Relaxed structures: Cs2Cd2SSe2

Biaxial strain was applied to Cs2Cd2SSe2 in the (100) plane. Positive strain is tensile. Indices refer to the conventional cell of the ordered crystal (C2/m). The atoms and the rest of the lattice relaxed, so that the only stress is the imposed one.

Cs2Cd2SSe2 (C2/m), relaxed in HSE06 (our DFT code):
{"group": "C2/m", "cell": {"a": 14.525, "b": 4.452, "c": 8.811, "beta": 122.46}, "sites": [["Cd", "4i", 0.1907, 0, 0.0716], ["Cs", "4i", 0.0615, 0.5, 0.3323], ["S", "2a", 0, 0, 0], ["Se", "4i", 0.1925, 0, 0.7593]]}

Cs2Cd2SSe2 (C2/m), relaxed in optB88-vdW (VASP):
{"group": "C2/m", "cell": {"a": 14.42, "b": 4.45, "c": 8.739, "beta": 122.69}, "sites": [["Cd", "4i", 0.1939, 0, 0.0764], ["Cs", "4i", 0.0628, 0.5, 0.3347], ["S", "2a", 0, 0, 0], ["Se", "4i", 0.186, 0, 0.7477]]}

Cs2Cd2SSe2 (C2/m), relaxed in LDA (CP2K):
{"group": "C2/m", "cell": {"a": 14.093, "b": 4.345, "c": 8.566, "beta": 122.94}, "sites": [["Cd", "4i", 0.1947, 0, 0.0764], ["Cs", "4i", 0.0603, 0.5, 0.3325], ["S", "2a", 0, 0, 0], ["Se", "4i", 0.1846, 0, 0.747]]}

Cs2Cd2SSe2 (C2/m), -2% biaxial strain in the (100) plane, relaxed in HSE06 (our DFT code):
{"group": "C2/m", "cell": {"a": 14.537, "b": 4.364, "c": 8.636, "beta": 120.95}, "sites": [["Cd", "4i", 0.1888, 0, 0.0707], ["Cs", "4i", 0.0626, 0.5, 0.3366], ["S", "2a", 0, 0, 0], ["Se", "4i", 0.1945, 0, 0.756]]}

Cs2Cd2SSe2 (C2/m), -2% biaxial strain in the (100) plane, relaxed in PBEsol (our DFT code):
{"group": "C2/m", "cell": {"a": 14.249, "b": 4.293, "c": 8.504, "beta": 121.01}, "sites": [["Cd", "4i", 0.191, 0, 0.0729], ["Cs", "4i", 0.061, 0.5, 0.3358], ["S", "2a", 0, 0, 0], ["Se", "4i", 0.1901, 0, 0.7494]]}

Cs2Cd2SSe2 (C2/m), -2% biaxial strain in the (100) plane, relaxed in r2SCAN (our DFT code):
{"group": "C2/m", "cell": {"a": 14.43, "b": 4.349, "c": 8.627, "beta": 120.83}, "sites": [["Cd", "4i", 0.1897, 0, 0.0719], ["Cs", "4i", 0.062, 0.5, 0.3383], ["S", "2a", 0, 0, 0], ["Se", "4i", 0.1926, 0, 0.7536]]}

Cs2Cd2SSe2 (C2/m), -1% biaxial strain in the (100) plane, relaxed in HSE06 (our DFT code):
{"group": "C2/m", "cell": {"a": 14.529, "b": 4.409, "c": 8.724, "beta": 121.72}, "sites": [["Cd", "4i", 0.1898, 0, 0.0713], ["Cs", "4i", 0.0621, 0.5, 0.3344], ["S", "2a", 0, 0, 0], ["Se", "4i", 0.1934, 0, 0.7576]]}

Cs2Cd2SSe2 (C2/m), -1% biaxial strain in the (100) plane, relaxed in PBEsol (our DFT code):
{"group": "C2/m", "cell": {"a": 14.252, "b": 4.337, "c": 8.591, "beta": 121.92}, "sites": [["Cd", "4i", 0.192, 0, 0.0734], ["Cs", "4i", 0.0608, 0.5, 0.3341], ["S", "2a", 0, 0, 0], ["Se", "4i", 0.1888, 0, 0.7508]]}

Cs2Cd2SSe2 (C2/m), -1% biaxial strain in the (100) plane, relaxed in r2SCAN (our DFT code):
{"group": "C2/m", "cell": {"a": 14.429, "b": 4.393, "c": 8.714, "beta": 121.71}, "sites": [["Cd", "4i", 0.1907, 0, 0.0723], ["Cs", "4i", 0.0619, 0.5, 0.3367], ["S", "2a", 0, 0, 0], ["Se", "4i", 0.1914, 0, 0.755]]}

Cs2Cd2SSe2 (C2/m), +1% biaxial strain in the (100) plane, relaxed in HSE06 (our DFT code):
{"group": "C2/m", "cell": {"a": 14.524, "b": 4.498, "c": 8.901, "beta": 123.16}, "sites": [["Cd", "4i", 0.1915, 0, 0.0718], ["Cs", "4i", 0.0609, 0.5, 0.3297], ["S", "2a", 0, 0, 0], ["Se", "4i", 0.1919, 0, 0.7612]]}

Cs2Cd2SSe2 (C2/m), +1% biaxial strain in the (100) plane, relaxed in PBEsol (our DFT code):
{"group": "C2/m", "cell": {"a": 14.271, "b": 4.425, "c": 8.765, "beta": 123.65}, "sites": [["Cd", "4i", 0.1937, 0, 0.074], ["Cs", "4i", 0.0604, 0.5, 0.3303], ["S", "2a", 0, 0, 0], ["Se", "4i", 0.1867, 0, 0.754]]}

Cs2Cd2SSe2 (C2/m), +1% biaxial strain in the (100) plane, relaxed in r2SCAN (our DFT code):
{"group": "C2/m", "cell": {"a": 14.439, "b": 4.482, "c": 8.891, "beta": 123.38}, "sites": [["Cd", "4i", 0.1924, 0, 0.0727], ["Cs", "4i", 0.0616, 0.5, 0.3332], ["S", "2a", 0, 0, 0], ["Se", "4i", 0.1895, 0, 0.7582]]}

Cs2Cd2SSe2 (C2/m), +2% biaxial strain in the (100) plane, relaxed in HSE06 (our DFT code):
{"group": "C2/m", "cell": {"a": 14.524, "b": 4.542, "c": 8.989, "beta": 123.78}, "sites": [["Cd", "4i", 0.1923, 0, 0.0719], ["Cs", "4i", 0.0601, 0.5, 0.3269], ["S", "2a", 0, 0, 0], ["Se", "4i", 0.1914, 0, 0.7632]]}

Cs2Cd2SSe2 (C2/m), +2% biaxial strain in the (100) plane, relaxed in PBEsol (our DFT code):
{"group": "C2/m", "cell": {"a": 14.286, "b": 4.468, "c": 8.852, "beta": 124.45}, "sites": [["Cd", "4i", 0.1945, 0, 0.0742], ["Cs", "4i", 0.0599, 0.5, 0.3281], ["S", "2a", 0, 0, 0], ["Se", "4i", 0.1859, 0, 0.7558]]}

Cs2Cd2SSe2 (C2/m), +2% biaxial strain in the (100) plane, relaxed in r2SCAN (our DFT code):
{"group": "C2/m", "cell": {"a": 14.449, "b": 4.526, "c": 8.979, "beta": 124.16}, "sites": [["Cd", "4i", 0.1932, 0, 0.0727], ["Cs", "4i", 0.0614, 0.5, 0.3312], ["S", "2a", 0, 0, 0], ["Se", "4i", 0.1888, 0, 0.76]]}

Cs2Cd2SSe2 (C2/m), +2% biaxial strain in the (100) plane, relaxed in optB88-vdW (VASP):
{"group": "C2/m", "cell": {"a": 14.447, "b": 4.538, "c": 8.915, "beta": 124.55}, "sites": [["Cd", "4i", 0.1956, 0, 0.0765], ["Cs", "4i", 0.0636, 0.5, 0.332], ["S", "2a", 0, 0, 0], ["Se", "4i", 0.1837, 0, 0.7504]]}

Cs2Cd2SSe2 (C2/m), +2% biaxial strain in the (100) plane, relaxed in LDA (CP2K):
{"group": "C2/m", "cell": {"a": 14.147, "b": 4.431, "c": 8.739, "beta": 124.9}, "sites": [["Cd", "4i", 0.1962, 0, 0.0769], ["Cs", "4i", 0.0603, 0.5, 0.3294], ["S", "2a", 0, 0, 0], ["Se", "4i", 0.1822, 0, 0.75]]}

Cs2Cd2SSe2 (C2/m), +2% biaxial strain in the (100) plane, other dimensions held, relaxed in HSE06 (our DFT code):
{"group": "C2/m", "cell": {"a": 14.611, "b": 4.542, "c": 8.99, "beta": 122.97}, "sites": [["Cd", "4i", 0.1909, 0, 0.0706], ["Cs", "4i", 0.0591, 0.5, 0.3252], ["S", "2a", 0, 0, 0], ["Se", "4i", 0.1943, 0, 0.7657]]}

Cs2Cd2SSe2 (C2/m), +2% biaxial strain in the (100) plane, other dimensions held, relaxed in PBEsol (our DFT code):
{"group": "C2/m", "cell": {"a": 14.343, "b": 4.468, "c": 8.852, "beta": 123.32}, "sites": [["Cd", "4i", 0.1931, 0, 0.073], ["Cs", "4i", 0.0584, 0.5, 0.3259], ["S", "2a", 0, 0, 0], ["Se", "4i", 0.1893, 0, 0.7587]]}

Cs2Cd2SSe2 (C2/m), +2% biaxial strain in the (100) plane, other dimensions held, relaxed in r2SCAN (our DFT code):
{"group": "C2/m", "cell": {"a": 14.518, "b": 4.526, "c": 8.979, "beta": 123.09}, "sites": [["Cd", "4i", 0.1918, 0, 0.0716], ["Cs", "4i", 0.0597, 0.5, 0.3291], ["S", "2a", 0, 0, 0], ["Se", "4i", 0.192, 0, 0.7627]]}
